Cubic Mn12Ni9Tl2P6 from first principles

The starting structure is that of Ni21Ga2B6 (Fm-3m), with the Ni on one of its sites replaced by Mn, B replaced by P, and Ga replaced by Tl.

VASP relaxed the atoms and the lattice in PBE, with PBE PAW potentials (P, Mn_pv, Ni_pv, Tl_d), a 520 eV cutoff, Gaussian smearing of 0.1 eV and 4×4×4 k-points along the computed cell's own vectors. The spins are collinear and spin–orbit coupling is left out, so no moment has an orbital part. An atom's moment is the part within a sphere round it, so the atoms' moments needn't add up to the cell's.

Computing times, on virtual CPUs of a shared Intel Xeon server
Method | k-points | Work | Runs | Total CPU time
PBE (VASP) | 4×4×4 | 1 cell of 29 atoms, relaxed | 4 | 6.3 h
A total includes any relaxation, mostly from another method's geometry, and further runs for band edges, spin states, other properties or references, whose cells and meshes can differ.

The PBE formation energy is against the pure elements, each relaxed by the same method, and has no fitted corrections. In a test on known compounds, such values lay typically 0.05 eV per atom from measured enthalpies, and over 0.18 in one case of ten. It doesn't show whether the crystal is stable against other compounds.

The crystal is cubic (Fm-3m). Its 29-atom cell in extended XYZ format, in Å:
29
Lattice="0 5.5582 5.5582 5.5582 0 5.5582 5.5582 5.5582 0" pbc="T T T"
P 5.558 5.558 8.123
P 5.558 2.993 5.558
P 2.993 5.558 5.558
P 5.558 5.558 2.993
P 5.558 8.123 5.558
P 8.123 5.558 5.558
Mn 1.907 1.907 0
Mn 1.907 5.558 3.651
Mn 5.558 1.907 3.651
Mn 1.907 3.651 5.558
Mn 1.907 0 1.907
Mn 5.558 3.651 1.907
Mn 3.651 1.907 5.558
Mn 3.651 5.558 1.907
Mn 0 1.907 1.907
Mn 3.651 3.651 0
Mn 3.651 0 3.651
Mn 0 3.651 3.651
Ni 0 0 0
Ni 4.265 4.265 6.851
Ni 4.265 6.851 4.265
Ni 6.851 4.265 4.265
Ni 6.851 6.851 6.851
Ni 6.851 6.851 4.265
Ni 6.851 4.265 6.851
Ni 4.265 6.851 6.851
Ni 4.265 4.265 4.265
Tl 8.337 8.337 8.337
Tl 2.779 2.779 2.779

Spin moments in μB, in the same order of atoms:
PBE: 0.00 0.00 0.00 0.00 0.00 0.00 0.00 0.00 0.00 0.00 0.00 0.00 0.00 0.00 0.00 0.00 0.00 0.00 0.00 0.00 0.00 0.00 0.00 0.00 0.00 0.00 0.00 0.00 0.00

Property | Method and value
Net spin moment of the 29-atom cell | PBE gives 0.01 μB
Formation energy | PBE gives −0.205 eV/atom
Volume | PBE gives 11.84 Å³ per atom

In PBE the state given has no atom with a moment of 0.1 μB or more, and no gap or one of under 0.1 eV. Its spins started with sizes of 4 μB on Mn and 1.5 μB on Ni. The crystal was relaxed from a start with parallel spins. No antiparallel start was tried, and one might keep its moments. The relaxation kept the symmetry of the atoms and their starting spins. Any distortions of under 0.02 Å were then averaged out.